Relaxed structures: PtNiSi2

A uniaxial stress strained PtNiSi2 along [010]. Positive strain is tensile. Indices refer to the conventional cell of the ordered crystal (Pmc21). The atoms and the rest of the lattice relaxed, so that the only stress is the imposed one.

PtNiSi2 (Pmc21), -1.2% uniaxial strain along [010], relaxed in PBEsol (VASP):
{"group": "Pmc2_1", "cell": {"a": 3.472, "b": 5.707, "c": 5.358}, "sites": [["Ni", "2a", 0, 0.0544, 0.5065], ["Pt", "2b", 0.5, 0.4299, 0.4987], ["Si", "2a", 0, 0.3138, 0.1742], ["Si", "2b", 0.5, 0.1424, 0.8207]]}

PtNiSi2 (Pmc21), -2.4% uniaxial strain along [010], relaxed in PBEsol (VASP):
{"group": "Pmc2_1", "cell": {"a": 3.494, "b": 5.638, "c": 5.369}, "sites": [["Ni", "2a", 0, 0.0551, 0.5064], ["Pt", "2b", 0.5, 0.4292, 0.4982], ["Si", "2a", 0, 0.3158, 0.1738], ["Si", "2b", 0.5, 0.1406, 0.8217]]}

PtNiSi2 (Pmc21), -3.6% uniaxial strain along [010], relaxed in PBEsol (VASP):
{"group": "Pmc2_1", "cell": {"a": 3.517, "b": 5.569, "c": 5.379}, "sites": [["Ni", "2a", 0, 0.0556, 0.5063], ["Pt", "2b", 0.5, 0.4285, 0.4977], ["Si", "2a", 0, 0.318, 0.1734], ["Si", "2b", 0.5, 0.1386, 0.8227]]}

PtNiSi2 (Pmc21), -3.6% uniaxial strain along [010], other dimensions held, relaxed in PBEsol (VASP):
{"group": "Pmc2_1", "cell": {"a": 3.452, "b": 5.569, "c": 5.347}, "sites": [["Ni", "2a", 0, 0.0569, 0.5081], ["Pt", "2b", 0.5, 0.4286, 0.4966], ["Si", "2a", 0, 0.3149, 0.1725], ["Si", "2b", 0.5, 0.1399, 0.8228]]}
